Relaxed structures: GaSe

One point defect at a time was put into GaSe: Ga vacancy (site 2 of 2); H interstitial. The perfect cell has 32 atoms. Its lattice was held, and the atoms relaxed.

A neutral Ga vacancy (site 2 of 2) in GaSe (P-6m2), 32-atom cell, relaxed in PBE+D3(BJ):
{"group": "P3m1", "cell": {"a": 7.545, "c": 15.866}, "sites": [["Ga", "1a", 0, 0, 0.0799], ["Ga", "1a", 0, 0, 0.9253], ["Ga", "1b", "1/3", "2/3", 0.5025], ["Ga", "3d", 0.3316, 0.1658, 0.4245], ["Ga", "3d", 0.3316, 0.1658, 0.5803], ["Ga", "3d", 0.5, 0, 0.08], ["Ga", "3d", 0.5, 0, 0.9251], ["Se", "1b", "1/3", "2/3", 0.1545], ["Se", "1b", "1/3", "2/3", 0.8506], ["Se", "1c", "2/3", "1/3", 0.3527], ["Se", "1c", "2/3", "1/3", 0.6521], ["Se", "3d", 0.1837, 0.3673, 0.63], ["Se", "3d", 0.1837, 0.3673, 0.3748], ["Se", "3d", 0.3328, 0.1664, 0.1546], ["Se", "3d", 0.3328, 0.1664, 0.8505]]}

A neutral H interstitial in GaSe (P-6m2), 32-atom cell, spin-polarized, relaxed in PBE+D3(BJ):
33
Lattice="7.5452 0 0 -3.7726 6.5343 0 0 0 15.8663" pbc="T T T"
H 3.755 2.274 0.029
Ga 2.229 3.14 1.079
Ga 0.081 0.022 1.188
Ga 3.863 0.025 1.218
Ga -1.795 3.285 1.229
Se 0.202 4.315 2.247
Se 1.966 1.073 2.386
Se 5.751 1.105 2.377
Se 3.887 4.4 2.39
Se 0.055 2.217 5.494
Se 3.828 2.213 5.506
Se -1.825 5.478 5.495
Se 1.939 5.479 5.494
Ga 1.937 1.121 6.671
Ga 5.719 1.122 6.672
Ga 0.057 4.391 6.675
Ga 3.828 4.397 6.671
Ga 1.933 1.124 9.119
Ga 5.714 1.124 9.12
Ga 0.052 4.393 9.12
Ga 3.823 4.398 9.119
Se 0.051 2.218 10.299
Se 3.824 2.215 10.287
Se -1.833 5.481 10.297
Se 1.935 5.481 10.299
Se 1.896 1.135 13.412
Se 5.693 1.128 13.426
Se 3.787 4.417 13.411
Se -0.056 4.439 13.488
Ga 1.876 3.333 14.52
Ga 0.026 0.046 14.61
Ga 3.79 0.142 14.639
Ga 5.576 3.262 14.651
